Computed properties of Sc4Sb3Se (Cmmm)

The starting structure is a calculated one from the Alexandria database (agm006014134).

The geometry is from r2SCAN (VASP, 450 eV cutoff) under symmetry constraints. Values from PBEsol (VASP), the machine-learned potential PET-OMAD-S and vdW-DF3-opt2 (Quantum ESPRESSO) follow a separate relaxation.

Computing times, on virtual CPUs of a shared AMD EPYC server
Method | k-points | One run
r2SCAN (VASP) | 6×6×9 | not given
PBEsol (VASP) | 6×6×9 | not given
vdW-DF3-opt2 (Quantum ESPRESSO) | 6×6×9 | 2.7 min on 8 CPUs
LAK (VASP) | 6×6×9 | not given
HSE06 (VASP) | 6×6×8 | not given
PET-OMAD-S | n/a | under 1 s on 1 CPU
One run is the wall time to compute the 8-atom cell from scratch, at fixed geometry with those k-points, plus any analysis of its bands, orbitals and charges, which differs between methods. HSE06 (VASP) takes its exact exchange from every second k-point along each axis.

vdW-DF3-opt2 is a nonlocal van der Waals functional of the third generation, whose exchange and kernel were fitted together to molecular dimers. The density of states is a broadened average over interpolated bands, and can be 20% or more from the value at the Fermi level itself.

The crystal is orthorhombic, Cmmm (No. 65), with a = 8.207 Å, b = 11.579 Å, c = 4.091 Å. Its sites are Sc 4g (0.244, 0, 0), 4j (0, 0.2464, 1/2); Se 2d (0, 0, 1/2); Sb 2c (0, 1/2, 1/2), 4e (1/4, 1/4, 0).

Formation energy (eV/atom): r2SCAN gives −1.299, PBEsol gives −1.150, PET-OMAD-S gives −1.178, vdW-DF3-opt2 gives −1.171
Volume per atom (Å³): r2SCAN gives 24.30, PBEsol gives 23.32, PET-OMAD-S gives 23.26, vdW-DF3-opt2 gives 23.68
Bulk modulus (GPa): PBEsol gives 75, PET-OMAD-S gives 73
Density of states at E_F (states/eV per atom): r2SCAN gives 0.30, PBEsol gives 0.32, vdW-DF3-opt2 gives 0.33
Shear modulus (GPa): PBEsol gives 43, PET-OMAD-S gives 41
Debye temperature from elasticity (K): PBEsol gives 321, PET-OMAD-S gives 314

It has no band gap in r2SCAN, and the states at the Fermi level are mainly Sc d. It has none in HSE06 either.

At 0 K, PET-OMAD-S finds no imaginary vibration in a supercell of 64 atoms.